Relaxed structures: Pt5NiAs

In Pt5NiAs, one As atom in 4 was replaced by P, Sb or Pb. All runs used one cell of 28 atoms, in which the atoms and the lattice relaxed.

Pt5NiAs (Pmmm), spin-polarized, relaxed in PBEsol:
{"group": "Pmmm", "cell": {"a": 3.857, "b": 3.859, "c": 7.142}, "sites": [["As", "1h", 0.5, 0.5, 0.5], ["Ni", "1a", 0, 0, 0], ["Pt", "1f", 0.5, 0.5, 0], ["Pt", "2r", 0, 0.5, 0.2707], ["Pt", "2s", 0.5, 0, 0.2707]]}

P substituting for As in Pt5NiAs (Pmmm), 1 in 4, spin-polarized, relaxed in PBEsol:
{"group": "Cmmm", "cell": {"a": 7.737, "b": 14.062, "c": 7.725}, "sites": [["As", "2a", 0, 0, 0], ["As", "2b", 0, 0.5, 0], ["As", "2d", 0, 0, 0.5], ["Ni", "8m", 0.25, 0.25, 0.253], ["P", "2c", 0, 0.5, 0.5], ["Pt", "4i", 0, 0.2517, 0], ["Pt", "4j", 0, 0.2503, 0.5], ["Pt", "8n", 0, 0.1152, 0.2506], ["Pt", "8n", 0, 0.3912, 0.2538], ["Pt", "8p", 0.2499, 0.1148, 0], ["Pt", "8q", 0.2468, 0.391, 0.5]]}

Sb substituting for As in Pt5NiAs (Pmmm), 1 in 4, spin-polarized, relaxed in PBEsol:
{"group": "Cmmm", "cell": {"a": 7.705, "b": 14.639, "c": 7.68}, "sites": [["As", "2a", 0, 0, 0], ["As", "2b", 0, 0.5, 0], ["As", "2d", 0, 0, 0.5], ["Ni", "8m", 0.25, 0.25, 0.2465], ["Pt", "4i", 0, 0.2473, 0], ["Pt", "4j", 0, 0.2499, 0.5], ["Pt", "8n", 0, 0.1141, 0.2497], ["Pt", "8n", 0, 0.3788, 0.2458], ["Pt", "8p", 0.2498, 0.3855, 0], ["Pt", "8q", 0.2467, 0.1209, 0.5], ["Sb", "2c", 0, 0.5, 0.5]]}

Pb substituting for As in Pt5NiAs (Pmmm), 1 in 4, spin-polarized, relaxed in PBEsol:
{"group": "Cmmm", "cell": {"a": 7.702, "b": 14.837, "c": 7.652}, "sites": [["As", "2a", 0, 0, 0], ["As", "2b", 0, 0.5, 0], ["As", "2d", 0, 0, 0.5], ["Ni", "8m", 0.25, 0.25, 0.2443], ["Pb", "2c", 0, 0.5, 0.5], ["Pt", "4i", 0, 0.2452, 0], ["Pt", "4j", 0, 0.2501, 0.5], ["Pt", "8n", 0, 0.1135, 0.2497], ["Pt", "8n", 0, 0.3746, 0.2433], ["Pt", "8p", 0.2497, 0.3863, 0], ["Pt", "8q", 0.2455, 0.125, 0.5]]}
